Relaxed structures: CdZn5STe5

In CdZn5STe5, one Cd atom in 4 was replaced by Al, Cu or In. All runs used one cell of 48 atoms, in which the atoms and the lattice relaxed.

CdZn5STe5 (P3m1), relaxed in r2SCAN:
{"group": "P3m1", "cell": {"a": 4.284, "c": 21.209}, "sites": [["Cd", "1b", "1/3", "2/3", 0.0106], ["S", "1c", "2/3", "1/3", 0.2972], ["Te", "1b", "1/3", "2/3", 0.1429], ["Te", "1b", "1/3", "2/3", 0.4498], ["Te", "1b", "1/3", "2/3", 0.7854], ["Te", "1c", "2/3", "1/3", 0.6175], ["Te", "1c", "2/3", "1/3", 0.9526], ["Zn", "1b", "1/3", "2/3", 0.325], ["Zn", "1b", "1/3", "2/3", 0.6608], ["Zn", "1c", "2/3", "1/3", 0.187], ["Zn", "1c", "2/3", "1/3", 0.4928], ["Zn", "1c", "2/3", "1/3", 0.8283]]}

CdZn5STe5 (P3m1), relaxed in PBEsol:
{"group": "P3m1", "cell": {"a": 4.249, "c": 21.03}, "sites": [["Cd", "1a", 0, 0, 0.9892], ["S", "1b", "1/3", "2/3", 0.7026], ["Te", "1a", 0, 0, 0.2144], ["Te", "1a", 0, 0, 0.5503], ["Te", "1a", 0, 0, 0.8572], ["Te", "1b", "1/3", "2/3", 0.0472], ["Te", "1b", "1/3", "2/3", 0.3825], ["Zn", "1a", 0, 0, 0.3392], ["Zn", "1a", 0, 0, 0.6754], ["Zn", "1b", "1/3", "2/3", 0.1715], ["Zn", "1b", "1/3", "2/3", 0.5073], ["Zn", "1b", "1/3", "2/3", 0.8131]]}

Al substituting for Cd in CdZn5STe5 (P3m1), 1 in 4, spin-polarized, relaxed in r2SCAN:
{"group": "P3m1", "cell": {"a": 8.562, "c": 21.207}, "sites": [["Al", "1a", 0, 0, 0.0072], ["Cd", "3d", 0.5029, 0.0058, 0.0136], ["S", "1c", "2/3", "1/3", 0.2982], ["S", "3d", 0.1662, 0.3323, 0.2963], ["Te", "1a", 0, 0, 0.1366], ["Te", "1a", 0, 0, 0.4489], ["Te", "1a", 0, 0, 0.7859], ["Te", "1c", "2/3", "1/3", 0.6179], ["Te", "1c", "2/3", "1/3", 0.9514], ["Te", "3d", 0.0003, 0.5002, 0.4495], ["Te", "3d", 0.0011, 0.5005, 0.7865], ["Te", "3d", 0.162, 0.324, 0.9556], ["Te", "3d", 0.1668, 0.3336, 0.6176], ["Te", "3d", 0.5004, 0.0009, 0.1442], ["Zn", "1a", 0, 0, 0.3221], ["Zn", "1a", 0, 0, 0.6596], ["Zn", "1c", "2/3", "1/3", 0.1897], ["Zn", "1c", "2/3", "1/3", 0.4918], ["Zn", "1c", "2/3", "1/3", 0.8265], ["Zn", "3d", 0.0001, 0.5001, 0.6603], ["Zn", "3d", 0.0007, 0.5004, 0.3234], ["Zn", "3d", 0.166, 0.332, 0.1876], ["Zn", "3d", 0.1661, 0.3323, 0.8286], ["Zn", "3d", 0.1665, 0.3329, 0.4916]]}

Al substituting for Cd in CdZn5STe5 (P3m1), 1 in 4, spin-polarized, relaxed in PBEsol:
{"group": "P3m1", "cell": {"a": 8.497, "c": 21.019}, "sites": [["Al", "1a", 0, 0, 0.0076], ["Cd", "3d", 0.5031, 0.0062, 0.0139], ["S", "1c", "2/3", "1/3", 0.2986], ["S", "3d", 0.1658, 0.3316, 0.2967], ["Te", "1a", 0, 0, 0.1364], ["Te", "1a", 0, 0, 0.449], ["Te", "1a", 0, 0, 0.7858], ["Te", "1c", "2/3", "1/3", 0.6179], ["Te", "1c", "2/3", "1/3", 0.9514], ["Te", "3d", 0.0004, 0.5002, 0.4492], ["Te", "3d", 0.0013, 0.5006, 0.7866], ["Te", "3d", 0.1627, 0.3254, 0.9558], ["Te", "3d", 0.1668, 0.3337, 0.6175], ["Te", "3d", 0.5005, 0.001, 0.1444], ["Zn", "1a", 0, 0, 0.3221], ["Zn", "1a", 0, 0, 0.6594], ["Zn", "1c", "2/3", "1/3", 0.1898], ["Zn", "1c", "2/3", "1/3", 0.4915], ["Zn", "1c", "2/3", "1/3", 0.8265], ["Zn", "3d", 0.0002, 0.5001, 0.6603], ["Zn", "3d", 0.0003, 0.5002, 0.3225], ["Zn", "3d", 0.166, 0.3319, 0.8288], ["Zn", "3d", 0.166, 0.332, 0.1875], ["Zn", "3d", 0.1666, 0.3332, 0.4915]]}

Cu substituting for Cd in CdZn5STe5 (P3m1), 1 in 4, spin-polarized, relaxed in r2SCAN:
{"group": "P3m1", "cell": {"a": 8.51, "c": 21.14}, "sites": [["Cd", "3d", 0.0047, 0.5023, 0.0104], ["Cu", "1a", 0, 0, 0.0098], ["S", "1c", "2/3", "1/3", 0.296], ["S", "3d", 0.1656, 0.3312, 0.2954], ["Te", "1a", 0, 0, 0.1323], ["Te", "1a", 0, 0, 0.4495], ["Te", "1a", 0, 0, 0.7859], ["Te", "1c", "2/3", "1/3", 0.6184], ["Te", "1c", "2/3", "1/3", 0.9527], ["Te", "3d", 0.0011, 0.5006, 0.1423], ["Te", "3d", 0.0022, 0.5011, 0.7875], ["Te", "3d", 0.1552, 0.3104, 0.9566], ["Te", "3d", 0.1669, 0.3338, 0.6178], ["Te", "3d", 0.5, 0, 0.4489], ["Zn", "1a", 0, 0, 0.3241], ["Zn", "1a", 0, 0, 0.661], ["Zn", "1c", "2/3", "1/3", 0.1854], ["Zn", "1c", "2/3", "1/3", 0.493], ["Zn", "1c", "2/3", "1/3", 0.8285], ["Zn", "3d", 0.0006, 0.5003, 0.6623], ["Zn", "3d", 0.1621, 0.3242, 0.1848], ["Zn", "3d", 0.1655, 0.3311, 0.8323], ["Zn", "3d", 0.1668, 0.3336, 0.4927], ["Zn", "3d", 0.5002, 0.0004, 0.3235]]}

Cu substituting for Cd in CdZn5STe5 (P3m1), 1 in 4, spin-polarized, relaxed in PBEsol:
{"group": "P3m1", "cell": {"a": 8.439, "c": 20.965}, "sites": [["Cd", "3d", 0.006, 0.503, 0.0101], ["Cu", "1a", 0, 0, 0.0107], ["S", "1c", "2/3", "1/3", 0.2959], ["S", "3d", 0.1657, 0.3314, 0.2956], ["Te", "1a", 0, 0, 0.1321], ["Te", "1a", 0, 0, 0.4494], ["Te", "1a", 0, 0, 0.7858], ["Te", "1c", "2/3", "1/3", 0.6184], ["Te", "1c", "2/3", "1/3", 0.9531], ["Te", "3d", 0.0014, 0.5007, 0.1419], ["Te", "3d", 0.0024, 0.5012, 0.7877], ["Te", "3d", 0.1543, 0.3087, 0.9569], ["Te", "3d", 0.167, 0.334, 0.6178], ["Te", "3d", 0.5001, 0.0002, 0.4487], ["Zn", "1a", 0, 0, 0.3238], ["Zn", "1a", 0, 0, 0.6609], ["Zn", "1c", "2/3", "1/3", 0.185], ["Zn", "1c", "2/3", "1/3", 0.493], ["Zn", "1c", "2/3", "1/3", 0.8289], ["Zn", "3d", 0.0005, 0.5003, 0.6625], ["Zn", "3d", 0.1621, 0.3243, 0.1847], ["Zn", "3d", 0.1655, 0.3309, 0.8327], ["Zn", "3d", 0.1669, 0.3338, 0.4927], ["Zn", "3d", 0.5002, 0.0003, 0.3229]]}

In substituting for Cd in CdZn5STe5 (P3m1), 1 in 4, spin-polarized, relaxed in r2SCAN:
{"group": "P3m1", "cell": {"a": 8.571, "c": 21.313}, "sites": [["Cd", "3d", 0.5006, 0.0013, 0.0116], ["In", "1a", 0, 0, 0.0134], ["S", "1c", "2/3", "1/3", 0.2979], ["S", "3d", 0.1696, 0.3393, 0.2986], ["Te", "1a", 0, 0, 0.153], ["Te", "1a", 0, 0, 0.4478], ["Te", "1a", 0, 0, 0.7848], ["Te", "1c", "2/3", "1/3", 0.617], ["Te", "1c", "2/3", "1/3", 0.9521], ["Te", "3d", 0.1664, 0.3328, 0.6169], ["Te", "3d", 0.1684, 0.3367, 0.9505], ["Te", "3d", 0.5001, 0.0003, 0.4505], ["Te", "3d", 0.5003, 0.0006, 0.143], ["Te", "3d", 0.5006, 0.0012, 0.7841], ["Zn", "1a", 0, 0, 0.3214], ["Zn", "1a", 0, 0, 0.6599], ["Zn", "1c", "2/3", "1/3", 0.1892], ["Zn", "1c", "2/3", "1/3", 0.4926], ["Zn", "1c", "2/3", "1/3", 0.8277], ["Zn", "3d", 0.0026, 0.5013, 0.3259], ["Zn", "3d", 0.1658, 0.3316, 0.492], ["Zn", "3d", 0.1674, 0.3348, 0.8257], ["Zn", "3d", 0.1698, 0.3397, 0.1898], ["Zn", "3d", 0.5, 0.0001, 0.6593]]}

In substituting for Cd in CdZn5STe5 (P3m1), 1 in 4, spin-polarized, relaxed in PBEsol:
{"group": "P3m1", "cell": {"a": 8.503, "c": 21.128}, "sites": [["Cd", "3d", 0.5017, 0.0033, 0.0126], ["In", "1a", 0, 0, 0.0112], ["S", "1c", "2/3", "1/3", 0.2985], ["S", "3d", 0.1687, 0.3373, 0.2986], ["Te", "1a", 0, 0, 0.1496], ["Te", "1a", 0, 0, 0.448], ["Te", "1a", 0, 0, 0.7853], ["Te", "1c", "2/3", "1/3", 0.6169], ["Te", "1c", "2/3", "1/3", 0.9521], ["Te", "3d", 0.0001, 0.5, 0.4502], ["Te", "3d", 0.1664, 0.3328, 0.617], ["Te", "3d", 0.1704, 0.3407, 0.951], ["Te", "3d", 0.5004, 0.0007, 0.1435], ["Te", "3d", 0.5006, 0.0012, 0.7842], ["Zn", "1a", 0, 0, 0.3215], ["Zn", "1a", 0, 0, 0.6603], ["Zn", "1c", "2/3", "1/3", 0.1895], ["Zn", "1c", "2/3", "1/3", 0.4922], ["Zn", "1c", "2/3", "1/3", 0.8275], ["Zn", "3d", 0.0018, 0.5009, 0.3251], ["Zn", "3d", 0.1659, 0.3318, 0.492], ["Zn", "3d", 0.1676, 0.3352, 0.8261], ["Zn", "3d", 0.1689, 0.3378, 0.1895], ["Zn", "3d", 0.5001, 0.0002, 0.6592]]}
